Relaxed structures: In2Ga4AlP7

In In2Ga4AlP7, every P atom was replaced by N or Sb. Each began in the structure of In2Ga4AlP7, and the atoms and the lattice relaxed within its symmetry.

In2Ga4AlP7 (Imm2), relaxed in r2SCAN+rVV10 (our DFT code):
{"group": "Imm2", "cell": {"a": 3.928, "b": 3.931, "c": 39.15}, "sites": [["Al", "2b", 0, 0.5, 0.8636], ["Ga", "2b", 0, 0.5, 0.0001], ["Ga", "2b", 0, 0.5, 0.1362], ["Ga", "2b", 0, 0.5, 0.432], ["Ga", "2b", 0, 0.5, 0.5681], ["In", "2b", 0, 0.5, 0.2897], ["In", "2b", 0, 0.5, 0.7101], ["P", "2a", 0, 0, 0.1022], ["P", "2a", 0, 0, 0.2499], ["P", "2a", 0, 0, 0.3978], ["P", "2a", 0, 0, 0.5341], ["P", "2a", 0, 0, 0.67], ["P", "2a", 0, 0, 0.83], ["P", "2a", 0, 0, 0.9661]]}

In2Ga4AlP7 (Imm2), relaxed in LDA (CP2K):
{"group": "Imm2", "cell": {"a": 3.903, "b": 3.906, "c": 38.851}, "sites": [["Al", "2b", 0, 0.5, 0.8635], ["Ga", "2b", 0, 0.5, 0.0001], ["Ga", "2b", 0, 0.5, 0.1364], ["Ga", "2b", 0, 0.5, 0.4319], ["Ga", "2b", 0, 0.5, 0.5682], ["In", "2b", 0, 0.5, 0.2896], ["In", "2b", 0, 0.5, 0.7102], ["P", "2a", 0, 0, 0.1023], ["P", "2a", 0, 0, 0.25], ["P", "2a", 0, 0, 0.3977], ["P", "2a", 0, 0, 0.5341], ["P", "2a", 0, 0, 0.6701], ["P", "2a", 0, 0, 0.8299], ["P", "2a", 0, 0, 0.966]]}

In2Ga4AlN7 (Imm2), relaxed in r2SCAN (our DFT code):
{"group": "Imm2", "cell": {"a": 3.257, "b": 3.258, "c": 32.52}, "sites": [["Al", "2a", 0, 0, 0.8666], ["Ga", "2a", 0, 0, 0.1337], ["Ga", "2a", 0, 0, 0.4317], ["Ga", "2a", 0, 0, 0.5663], ["Ga", "2a", 0, 0, 0.999], ["In", "2a", 0, 0, 0.2933], ["In", "2a", 0, 0, 0.7094], ["N", "2b", 0, 0.5, 0.1], ["N", "2b", 0, 0.5, 0.2513], ["N", "2b", 0, 0.5, 0.3977], ["N", "2b", 0, 0.5, 0.5327], ["N", "2b", 0, 0.5, 0.667], ["N", "2b", 0, 0.5, 0.8359], ["N", "2b", 0, 0.5, 0.9654]]}

In2Ga4AlN7 (Imm2), relaxed in r2SCAN+rVV10 (our DFT code):
{"group": "Imm2", "cell": {"a": 3.25, "b": 3.251, "c": 32.453}, "sites": [["Al", "2a", 0, 0, 0.8666], ["Ga", "2a", 0, 0, 0.1336], ["Ga", "2a", 0, 0, 0.4317], ["Ga", "2a", 0, 0, 0.5663], ["Ga", "2a", 0, 0, 0.9991], ["In", "2a", 0, 0, 0.2933], ["In", "2a", 0, 0, 0.7093], ["N", "2b", 0, 0.5, 0.1], ["N", "2b", 0, 0.5, 0.2513], ["N", "2b", 0, 0.5, 0.3977], ["N", "2b", 0, 0.5, 0.5327], ["N", "2b", 0, 0.5, 0.667], ["N", "2b", 0, 0.5, 0.8359], ["N", "2b", 0, 0.5, 0.9655]]}

In2Ga4AlSb7 (Imm2), relaxed in r2SCAN (our DFT code):
{"group": "Imm2", "cell": {"a": 4.425, "b": 4.427, "c": 43.846}, "sites": [["Al", "2a", 0, 0, 0.8625], ["Ga", "2a", 0, 0, 0.0002], ["Ga", "2a", 0, 0, 0.1374], ["Ga", "2a", 0, 0, 0.4316], ["Ga", "2a", 0, 0, 0.5687], ["In", "2a", 0, 0, 0.2888], ["In", "2a", 0, 0, 0.7108], ["Sb", "2b", 0, 0.5, 0.103], ["Sb", "2b", 0, 0.5, 0.2498], ["Sb", "2b", 0, 0.5, 0.3972], ["Sb", "2b", 0, 0.5, 0.5345], ["Sb", "2b", 0, 0.5, 0.6715], ["Sb", "2b", 0, 0.5, 0.8282], ["Sb", "2b", 0, 0.5, 0.9659]]}

In2Ga4AlSb7 (Imm2), relaxed in r2SCAN+rVV10 (our DFT code):
{"group": "Imm2", "cell": {"a": 4.405, "b": 4.407, "c": 43.642}, "sites": [["Al", "2b", 0, 0.5, 0.8625], ["Ga", "2b", 0, 0.5, 0.0002], ["Ga", "2b", 0, 0.5, 0.1373], ["Ga", "2b", 0, 0.5, 0.4317], ["Ga", "2b", 0, 0.5, 0.5687], ["In", "2b", 0, 0.5, 0.2887], ["In", "2b", 0, 0.5, 0.7107], ["Sb", "2a", 0, 0, 0.103], ["Sb", "2a", 0, 0, 0.2497], ["Sb", "2a", 0, 0, 0.3973], ["Sb", "2a", 0, 0, 0.5345], ["Sb", "2a", 0, 0, 0.6714], ["Sb", "2a", 0, 0, 0.8282], ["Sb", "2a", 0, 0, 0.966]]}

In2Ga4AlSb7 (Imm2), relaxed in LDA (CP2K):
{"group": "Imm2", "cell": {"a": 4.371, "b": 4.374, "c": 43.222}, "sites": [["Al", "2b", 0, 0.5, 0.8624], ["Ga", "2b", 0, 0.5, 0.0002], ["Ga", "2b", 0, 0.5, 0.1375], ["Ga", "2b", 0, 0.5, 0.4316], ["Ga", "2b", 0, 0.5, 0.5688], ["In", "2b", 0, 0.5, 0.2887], ["In", "2b", 0, 0.5, 0.7108], ["Sb", "2a", 0, 0, 0.1031], ["Sb", "2a", 0, 0, 0.2498], ["Sb", "2a", 0, 0, 0.3971], ["Sb", "2a", 0, 0, 0.5345], ["Sb", "2a", 0, 0, 0.6716], ["Sb", "2a", 0, 0, 0.8281], ["Sb", "2a", 0, 0, 0.9659]]}
